Crystal record: HfPb2GeO8 (Imm2)

HfPb2GeO8 was derived from HfSn2GeO8 (Imm2; itself made from SnO2 by substitution) by replacing Sn by Pb.

r2SCAN: meta-GGA DFT (our DFT code), gave the structure
HSE06: hybrid DFT (VASP), at the r2SCAN geometry

Computing times, on virtual CPUs of a shared AMD EPYC server
Method | k-points | One run
r2SCAN (our DFT code) | 6×6×6 | 1.7 min on 1 CPU
LAK (VASP) | 6×6×6 | not given
HSE06 (VASP) | 3×3×3 | not given
DD-r2SCANH (VASP) | 3×3×3 | not given
One run is the wall time to compute the 12-atom cell from scratch, at fixed geometry with those k-points, plus any analysis of its bands, orbitals and charges, which differs between methods. One run of DD-r2SCANH (VASP) leaves out the run for its permittivity.

Spin-orbit coupling is left out of the properties listed below, though the crystal holds Pb. For the thermal conductivity, force constants were fitted to randomly displaced supercells, with k-meshes of their own, for the phonons' Boltzmann equation with three-phonon, four-phonon and isotope scattering. The crystal is perfect, ordered and at its 0 K volume, and conduction and scattering by electrons are left out. With r2SCAN or PBEsol, half of about 90 measured crystals came within a fifth and nine in ten within a factor of 2, not counting the softest and most anharmonic, for which no value is given. Heat that tunnels between modes is added, by Wigner's formula. A random alloy can conduct several times less than an ordered one, and tens of times less if its masses differ widely. A learned potential lacks long-range dipole forces, and is typically 10 to 25% from DFT.

Method | Band gap (eV) | Formation energy (eV/atom) | Volume per atom (Å³) | Mean lattice thermal conductivity at 300 K (W/(m K))
r2SCAN | 0.76 | −1.805 | 12.40 | 9.1
HSE06 | 1.77 | n/a | n/a | n/a

In r2SCAN the gap is direct; the valence edge is mainly O p; the conduction edge is mainly Pb s, O p and O s. BEEF-vdW typically makes a semiconductor's gap 0.9 eV too narrow. BEEF-vdW in the program VASP disagrees on the band gap, giving 0.03 eV. PBEsol in our DFT code disagrees on the band gap, giving 0.23 eV.

At 0 K, r2SCAN finds no imaginary vibration at the zone centre.

The crystal is orthorhombic (Imm2). Its primitive cell in POSCAR format:
HfPb2GeO8
1.0
-3.3859 3.3929 3.2384
3.3859 -3.3929 3.2384
3.3859 3.3929 -3.2384
O Ge Pb Hf
8 1 2 1
Direct
0.4492 0.241 0.2082
0.0329 0.241 0.7918
0.97 0.2801 0.3101
0.97 0.6599 0.6899
0.9548 0.7599 0.1949
0.5649 0.7599 0.8051
0.5278 0.8439 0.3161
0.5278 0.2117 0.6839
0.7532 0.2532 0.5
0.2474 0.7474 0.5
0.4992 0.4992 0
0.0028 0.0028 0